Relaxed structures: Fe3Al2Si3

In Fe3Al2Si3, one Si atom in 12 (11-fold site) was replaced by Ga, As or Bi. All runs used one cell of 32 atoms, in which the atoms and the lattice relaxed.

Fe3Al2Si3 (P-1), relaxed in PBEsol (VASP):
{"group": "P-1", "cell": {"a": 4.563, "b": 6.267, "c": 7.389, "alpha": 101.81, "beta": 106.76, "gamma": 100.62}, "sites": [["Al", "2i", 0.0534, 0.6457, 0.2733], ["Al", "2i", 0.4128, 0.6747, 0.0506], ["Fe", "2i", 0.0395, 0.2929, 0.4147], ["Fe", "2i", 0.1348, 0.3176, 0.0566], ["Fe", "2i", 0.3639, 0.028, 0.2323], ["Si", "2i", 0.1792, 0.9762, 0.8858], ["Si", "2i", 0.277, 0.0449, 0.5342], ["Si", "2i", 0.4567, 0.5877, 0.6525]]}

Ga substituting for Si (11-fold site) in Fe3Al2Si3 (P-1), 1 in 12, relaxed in PBEsol (VASP):
32
Lattice="-3.4179 -6.1249 -0.0317 2.4593 -1.9076 6.8331 -5.7705 6.1456 0.0189" pbc="T T T"
Al -7.019 -2.067 0.276
Al -2.419 -2.088 0.309
Fe -3.291 -4.296 0.37
Fe -4.445 1.871 0.381
Ga -5.711 -0.085 0.836
Si -1.098 -0.086 0.792
Fe -8.11 -0.278 1.593
Fe -3.394 -0.257 1.574
Al -4.508 -2.672 1.837
Al -5.677 3.462 1.875
Si -2.149 -4.266 2.355
Si -3.331 1.886 2.384
Fe -1.044 1.03 2.837
Fe -5.628 1.079 2.889
Si -2.216 -1.158 3.186
Si -6.82 -1.135 3.174
Si -4.515 -0.722 3.622
Si 0.07 -0.749 3.653
Fe -5.684 -2.899 3.981
Fe -1.098 -2.92 3.991
Si -3.399 -3.769 4.432
Si -4.571 2.376 4.476
Al -1.044 -5.356 4.954
Al -2.222 0.791 4.963
Fe -3.284 -1.617 5.213
Fe 1.314 -1.63 5.249
Si -5.647 -1.803 6.027
Si -1.063 -1.82 6.033
Fe -2.228 -3.772 6.393
Al -4.294 0.189 6.504
Al 0.294 0.173 6.514
Fe -3.436 2.397 6.452

As substituting for Si (11-fold site) in Fe3Al2Si3 (P-1), 1 in 12, spin-polarized, relaxed in PBEsol (VASP):
32
Lattice="-3.4169 -6.1832 0.0132 2.4223 -1.9554 6.8213 -5.7353 6.1852 0.0056" pbc="T T T"
Fe -3.278 -4.33 0.395
Al -7.01 -2.135 0.377
Al -2.415 -2.11 0.374
Fe -4.443 1.854 0.383
As -5.688 -0.06 0.789
Si -1.085 -0.076 0.783
Fe -8.017 -0.285 1.611
Fe -3.43 -0.285 1.585
Al -4.496 -2.756 1.89
Al -5.682 3.451 1.865
Si -2.161 -4.313 2.386
Si -3.312 1.861 2.381
Fe -1.041 1.002 2.831
Fe -5.631 0.998 2.867
Si -6.812 -1.196 3.238
Si -2.223 -1.19 3.193
Si -4.511 -0.778 3.648
Si 0.056 -0.775 3.638
Fe -5.68 -2.963 4.008
Fe -1.091 -2.953 3.987
Si -3.408 -3.81 4.465
Si -4.572 2.366 4.458
Al -1.075 -5.395 4.971
Al -2.2 0.777 4.957
Fe -3.285 -1.655 5.247
Fe 1.277 -1.672 5.246
Si -5.666 -1.869 6.047
Si -1.02 -1.883 6.028
Al -4.331 0.195 6.404
Fe -3.437 2.379 6.443
Fe -2.284 -3.807 6.461
Al 0.271 0.159 6.485

Bi substituting for Si (11-fold site) in Fe3Al2Si3 (P-1), 1 in 12, spin-polarized, relaxed in PBEsol (VASP):
32
Lattice="-3.4825 -6.239 0.0214 2.4267 -1.9585 6.8943 -5.7855 6.208 0.0234" pbc="T T T"
Fe -4.434 1.901 0.348
Fe -3.326 -4.394 0.417
Al -7.15 -2.218 0.355
Al -2.434 -2.167 0.429
Si -1.115 -0.087 0.792
Bi -5.825 -0.043 0.893
Fe -3.373 -0.286 1.613
Fe -8.235 -0.354 1.706
Al -4.563 -2.818 1.91
Al -5.754 3.433 1.894
Si -2.222 -4.363 2.437
Si -3.346 1.876 2.419
Fe -1.043 1.015 2.867
Fe -5.702 1.051 3.09
Si -2.262 -1.207 3.244
Si -6.952 -1.213 3.362
Si -4.581 -0.816 3.671
Si 0.017 -0.81 3.693
Fe -1.136 -2.964 4.035
Fe -5.766 -2.986 4.063
Si -3.461 -3.848 4.516
Si -4.613 2.4 4.545
Al -2.2 0.791 4.991
Al -1.143 -5.433 5.069
Fe -3.316 -1.679 5.247
Fe 1.269 -1.68 5.316
Si -5.808 -1.903 6.13
Si -1.034 -1.915 6.096
Al -4.425 0.232 6.296
Fe -2.3 -3.884 6.501
Fe -3.499 2.383 6.527
Al 0.271 0.152 6.552
